Monoclinic La3AgLi2O6 from first principles

This crystal was derived from La3AgCu2O6 (C2/m; itself made from LaCuO2 by substitution) by replacing Cu by Li.

Structure relaxed by PBEsol in the program VASP. Relaxed separately: the machine-learned potential MACE-MPA-0.

Computing times, on virtual CPUs of a shared server
Method | k-points | One run
PBEsol (VASP) | 5×5×5 | 5.6 min on 2 CPUs
MACE-MPA-0 | n/a | under 1 s on 1 CPU
One run is the wall time to compute the 12-atom cell from scratch, at fixed geometry with those k-points, plus any analysis of its bands, orbitals and charges, which differs between methods.

Property | Method and value
Band gap (eV) | PBEsol gives 3.05
Formation energy (eV/atom) | PBEsol gives −2.610, MACE-MPA-0 gives −2.715
Volume per atom (Å³) | PBEsol gives 18.08, MACE-MPA-0 gives 18.81
Bulk modulus (GPa) | MACE-MPA-0 gives 81
Harmonic-mean electron mass (m_e) | PBEsol gives 0.985

In PBEsol the gap is indirect; the valence edge is mainly O p and Ag d.

At 0 K, MACE-MPA-0 finds no imaginary vibration at the zone centre.

The crystal is monoclinic (C2/m). Its primitive cell in POSCAR format:
La3AgLi2O6
1.0
3.2586 -5.6443 -0.0032
3.2586 5.6443 -0.0032
-2.1789 0 5.9013
O Li Ag La
6 2 1 3
Direct
0.5643 0.2308 0.6905
0.7692 0.4357 0.3095
0.2308 0.5643 0.6905
0.4357 0.7692 0.3095
0.8896 0.8896 0.6658
0.1104 0.1104 0.3342
0.6656 0.3344 0
0.3344 0.6656 0
0 0 0
0.1717 0.8283 0.5
0.8283 0.1717 0.5
0.5 0.5 0.5

La has 6 O at 2.39 to 2.45 Å.